Relaxed structures: Mg2STe

Biaxial strain was applied to Mg2STe in the (0001) plane. Positive strain is tensile. Indices refer to the conventional cell of the ordered crystal (P3m1). The atoms and the rest of the lattice relaxed, so that the only stress is the imposed one.

Mg2STe (P3m1), relaxed in rSCAN (GPAW):
{"group": "P3m1", "cell": {"a": 4.289, "c": 6.981}, "sites": [["Mg", "1a", 0, 0, 0.9991], ["Mg", "1b", "1/3", "2/3", 0.4367], ["S", "1b", "1/3", "2/3", 0.0867], ["Te", "1a", 0, 0, 0.5975]]}

Mg2STe (P3m1), relaxed in CAM-B3LYP (VASP):
{"group": "P3m1", "cell": {"a": 4.283, "c": 6.987}, "sites": [["Mg", "1a", 0, 0, 0.9965], ["Mg", "1b", "1/3", "2/3", 0.4381], ["S", "1b", "1/3", "2/3", 0.0887], ["Te", "1a", 0, 0, 0.5968]]}

Mg2STe (P3m1), +0.75% biaxial strain in the (0001) plane, relaxed in r2SCAN (VASP):
{"group": "P3m1", "cell": {"a": 4.318, "c": 6.93}, "sites": [["Mg", "1a", 0, 0, 0.0009], ["Mg", "1b", "1/3", "2/3", 0.4377], ["S", "1b", "1/3", "2/3", 0.0854], ["Te", "1a", 0, 0, 0.596]]}

Mg2STe (P3m1), +0.75% biaxial strain in the (0001) plane, relaxed in PBEsol (Quantum ESPRESSO):
{"group": "P3m1", "cell": {"a": 4.311, "c": 6.886}, "sites": [["Mg", "1a", 0, 0, 0.0034], ["Mg", "1b", "1/3", "2/3", 0.4373], ["S", "1b", "1/3", "2/3", 0.0831], ["Te", "1a", 0, 0, 0.5962]]}

Mg2STe (P3m1), +0.75% biaxial strain in the (0001) plane, relaxed in rSCAN (GPAW):
{"group": "P3m1", "cell": {"a": 4.321, "c": 6.937}, "sites": [["Mg", "1a", 0, 0, 0.0008], ["Mg", "1b", "1/3", "2/3", 0.4377], ["S", "1b", "1/3", "2/3", 0.0856], ["Te", "1a", 0, 0, 0.5959]]}

Mg2STe (P3m1), +0.75% biaxial strain in the (0001) plane, relaxed in HSE06 (VASP):
{"group": "P3m1", "cell": {"a": 4.318, "c": 6.93}, "sites": [["Mg", "1a", 0, 0, 0.001], ["Mg", "1b", "1/3", "2/3", 0.4377], ["S", "1b", "1/3", "2/3", 0.0853], ["Te", "1a", 0, 0, 0.596]]}

Mg2STe (P3m1), +0.75% biaxial strain in the (0001) plane, relaxed in CAM-B3LYP (VASP):
{"group": "P3m1", "cell": {"a": 4.314, "c": 6.948}, "sites": [["Mg", "1a", 0, 0, 0.9978], ["Mg", "1b", "1/3", "2/3", 0.4391], ["S", "1b", "1/3", "2/3", 0.0878], ["Te", "1a", 0, 0, 0.5954]]}

Mg2STe (P3m1), +1.5% biaxial strain in the (0001) plane, relaxed in r2SCAN (VASP):
{"group": "P3m1", "cell": {"a": 4.35, "c": 6.885}, "sites": [["Mg", "1a", 0, 0, 0.0025], ["Mg", "1b", "1/3", "2/3", 0.4388], ["S", "1b", "1/3", "2/3", 0.0843], ["Te", "1a", 0, 0, 0.5944]]}

Mg2STe (P3m1), +1.5% biaxial strain in the (0001) plane, relaxed in PBEsol (Quantum ESPRESSO):
{"group": "P3m1", "cell": {"a": 4.343, "c": 6.833}, "sites": [["Mg", "1a", 0, 0, 0.0056], ["Mg", "1b", "1/3", "2/3", 0.4384], ["S", "1b", "1/3", "2/3", 0.0815], ["Te", "1a", 0, 0, 0.5945]]}

Mg2STe (P3m1), +1.5% biaxial strain in the (0001) plane, relaxed in rSCAN (GPAW):
{"group": "P3m1", "cell": {"a": 4.353, "c": 6.891}, "sites": [["Mg", "1a", 0, 0, 0.0024], ["Mg", "1b", "1/3", "2/3", 0.4388], ["S", "1b", "1/3", "2/3", 0.0844], ["Te", "1a", 0, 0, 0.5944]]}

Mg2STe (P3m1), +1.5% biaxial strain in the (0001) plane, relaxed in HSE06 (VASP):
{"group": "P3m1", "cell": {"a": 4.351, "c": 6.884}, "sites": [["Mg", "1a", 0, 0, 0.0027], ["Mg", "1b", "1/3", "2/3", 0.4387], ["S", "1b", "1/3", "2/3", 0.0842], ["Te", "1a", 0, 0, 0.5944]]}

Mg2STe (P3m1), +1.5% biaxial strain in the (0001) plane, relaxed in CAM-B3LYP (VASP):
{"group": "P3m1", "cell": {"a": 4.346, "c": 6.911}, "sites": [["Mg", "1a", 0, 0, 0.9989], ["Mg", "1b", "1/3", "2/3", 0.4401], ["S", "1b", "1/3", "2/3", 0.087], ["Te", "1a", 0, 0, 0.594]]}

Mg2STe (P3m1), +2.25% biaxial strain in the (0001) plane, relaxed in r2SCAN (VASP):
{"group": "P3m1", "cell": {"a": 4.382, "c": 6.838}, "sites": [["Mg", "1a", 0, 0, 0.0042], ["Mg", "1b", "1/3", "2/3", 0.4399], ["S", "1b", "1/3", "2/3", 0.0831], ["Te", "1a", 0, 0, 0.5927]]}

Mg2STe (P3m1), +2.25% biaxial strain in the (0001) plane, relaxed in PBEsol (Quantum ESPRESSO):
{"group": "P3m1", "cell": {"a": 4.375, "c": 6.777}, "sites": [["Mg", "1a", 0, 0, 0.008], ["Mg", "1b", "1/3", "2/3", 0.4395], ["S", "1b", "1/3", "2/3", 0.0799], ["Te", "1a", 0, 0, 0.5926]]}

Mg2STe (P3m1), +2.25% biaxial strain in the (0001) plane, relaxed in rSCAN (GPAW):
{"group": "P3m1", "cell": {"a": 4.385, "c": 6.845}, "sites": [["Mg", "1a", 0, 0, 0.0042], ["Mg", "1b", "1/3", "2/3", 0.4399], ["S", "1b", "1/3", "2/3", 0.0832], ["Te", "1a", 0, 0, 0.5927]]}

Mg2STe (P3m1), +2.25% biaxial strain in the (0001) plane, relaxed in HSE06 (VASP):
{"group": "P3m1", "cell": {"a": 4.383, "c": 6.837}, "sites": [["Mg", "1a", 0, 0, 0.0045], ["Mg", "1b", "1/3", "2/3", 0.4398], ["S", "1b", "1/3", "2/3", 0.083], ["Te", "1a", 0, 0, 0.5927]]}

Mg2STe (P3m1), +2.25% biaxial strain in the (0001) plane, relaxed in CAM-B3LYP (VASP):
{"group": "P3m1", "cell": {"a": 4.379, "c": 6.871}, "sites": [["Mg", "1a", 0, 0, 0.0001], ["Mg", "1b", "1/3", "2/3", 0.4411], ["S", "1b", "1/3", "2/3", 0.0861], ["Te", "1a", 0, 0, 0.5926]]}

Mg2STe (P3m1), +2.25% biaxial strain in the (0001) plane, other dimensions held, relaxed in r2SCAN (VASP):
{"group": "P3m1", "cell": {"a": 4.382, "c": 6.975}, "sites": [["Mg", "1a", 0, 0, 0.0007], ["Mg", "1b", "1/3", "2/3", 0.4388], ["S", "1b", "1/3", "2/3", 0.0863], ["Te", "1a", 0, 0, 0.5942]]}

Mg2STe (P3m1), +2.25% biaxial strain in the (0001) plane, other dimensions held, relaxed in PBEsol (Quantum ESPRESSO):
{"group": "P3m1", "cell": {"a": 4.375, "c": 6.938}, "sites": [["Mg", "1a", 0, 0, 0.0031], ["Mg", "1b", "1/3", "2/3", 0.4384], ["S", "1b", "1/3", "2/3", 0.0841], ["Te", "1a", 0, 0, 0.5944]]}

Mg2STe (P3m1), +2.25% biaxial strain in the (0001) plane, other dimensions held, relaxed in rSCAN (GPAW):
{"group": "P3m1", "cell": {"a": 4.385, "c": 6.981}, "sites": [["Mg", "1a", 0, 0, 0.0006], ["Mg", "1b", "1/3", "2/3", 0.4389], ["S", "1b", "1/3", "2/3", 0.0863], ["Te", "1a", 0, 0, 0.5942]]}

Mg2STe (P3m1), +2.25% biaxial strain in the (0001) plane, other dimensions held, relaxed in HSE06 (VASP):
{"group": "P3m1", "cell": {"a": 4.383, "c": 6.975}, "sites": [["Mg", "1a", 0, 0, 0.0008], ["Mg", "1b", "1/3", "2/3", 0.4388], ["S", "1b", "1/3", "2/3", 0.0862], ["Te", "1a", 0, 0, 0.5942]]}

Mg2STe (P3m1), +2.25% biaxial strain in the (0001) plane, other dimensions held, relaxed in CAM-B3LYP (VASP):
{"group": "P3m1", "cell": {"a": 4.379, "c": 6.99}, "sites": [["Mg", "1a", 0, 0, 0.9975], ["Mg", "1b", "1/3", "2/3", 0.4402], ["S", "1b", "1/3", "2/3", 0.0885], ["Te", "1a", 0, 0, 0.5938]]}
